Orthorhombic Pt5PdGe2Si from first principles

The starting structure is that of Pt2Ge (P-62m), with 1/6 of the Pt replaced by Pd and 1/3 of the Ge replaced by Si in one ordered arrangement.

Method
The geometry is from PBEsol (VASP, 500 eV cutoff) under symmetry constraints. Values from the machine-learned potential MACE-MPA-0 follow a separate relaxation.

Computing times, on virtual CPUs of a shared server
Method | k-points | One run
PBEsol (VASP) | 9×6×6 | 4.4 min on 1 CPU
r2SCAN+rVV10 (VASP) | 9×6×6 | 7.1 min on 2 CPUs
MACE-MPA-0 | n/a | under 1 s on 1 CPU
One run is the wall time to compute the 9-atom cell from scratch, at fixed geometry with those k-points, plus any analysis of its bands, orbitals and charges, which differs between methods.

The density of states is a broadened average over interpolated bands, and can be 20% or more from the value at the Fermi level itself. The k-mesh alone can make changes of about 3% in the density of states, so its trend here is hardly resolved.

Properties
Formation energy (eV/atom): PBEsol gives −0.535, MACE-MPA-0 gives −0.498
Volume per atom (Å³): PBEsol gives 14.83, MACE-MPA-0 gives 15.37
Bulk modulus (GPa): MACE-MPA-0 gives 197
Density of states at E_F (states/eV per atom): PBEsol gives 0.21

It has no band gap in PBEsol.

Stability
At 0 K, MACE-MPA-0 finds no imaginary vibration in a supercell of 72 atoms.

Structure
The crystal is orthorhombic (Amm2). Its primitive cell in POSCAR format:
Pt5PdGe2Si
1.0
3.5608 0 0
0 -5.6978 -3.2887
0 5.6978 -3.2887
Si Ge Pd Pt
1 2 1 5
Direct
0.5 0.9996 0.9996
0 0.6677 0.3312
0 0.3312 0.6677
0.5 0.6125 0.6125
0.5 0.3867 0.004
0.5 0.004 0.3867
0 0.9972 0.7366
0 0.7366 0.9972
0 0.2645 0.2645